Relaxed structures: TeMoO6

Biaxial strain was applied to a sheet of TeMoO6 in its plane. Positive strain is tensile. Only the atoms relaxed in the strained cells.

A sheet of TeMoO6, unstable to distortion according to a learned potential, relaxed in PBEsol (GPAW) (doubtful):
8
Lattice="3.7379 0 0 0 3.7997 0 0 0 19.2998" pbc="T T F"
O 1.869 3.745 6.408
Te 1.869 3.736 8.172
O 1.869 1.844 8.624
O 0 3.755 8.842
O 1.869 3.769 10.508
O 0 1.929 10.912
Mo 0 0.2 11.085
O 0 0.02 12.745

A sheet of TeMoO6, +1.5% biaxial strain in its plane, relaxed in PBEsol (GPAW) (doubtful):
8
Lattice="3.7941 0 0 0 3.8566 0 0 0 19.2998" pbc="T T F"
O 1.897 3.8 6.453
Te 1.897 3.777 8.218
O 1.897 1.866 8.629
O 0 3.799 8.858
O 1.897 3.839 10.483
O 0 1.957 10.908
Mo 0 0.236 11.046
O 0 0.01 12.701

A sheet of TeMoO6, +3% biaxial strain in its plane, relaxed in PBEsol (GPAW) (doubtful):
8
Lattice="3.8502 0 0 0 3.9136 0 0 0 19.2998" pbc="T T F"
O 1.925 3.86 6.491
Te 1.925 3.807 8.255
O 1.925 1.888 8.636
O 0 3.844 8.869
O 1.925 3.91 10.466
O 0 1.985 10.904
Mo 0 0.271 11.012
O 0 0.005 12.664

A sheet of TeMoO6, +4.5% biaxial strain in its plane, relaxed in PBEsol (GPAW) (doubtful):
8
Lattice="3.9063 0 0 0 3.9706 0 0 0 19.2998" pbc="T T F"
O 1.953 3.932 6.528
Te 1.953 3.803 8.289
O 1.953 1.911 8.656
O 0 3.889 8.876
O 1.953 0.013 10.449
O 0 2.017 10.896
Mo 0 0.31 10.978
O 0 0.007 12.623
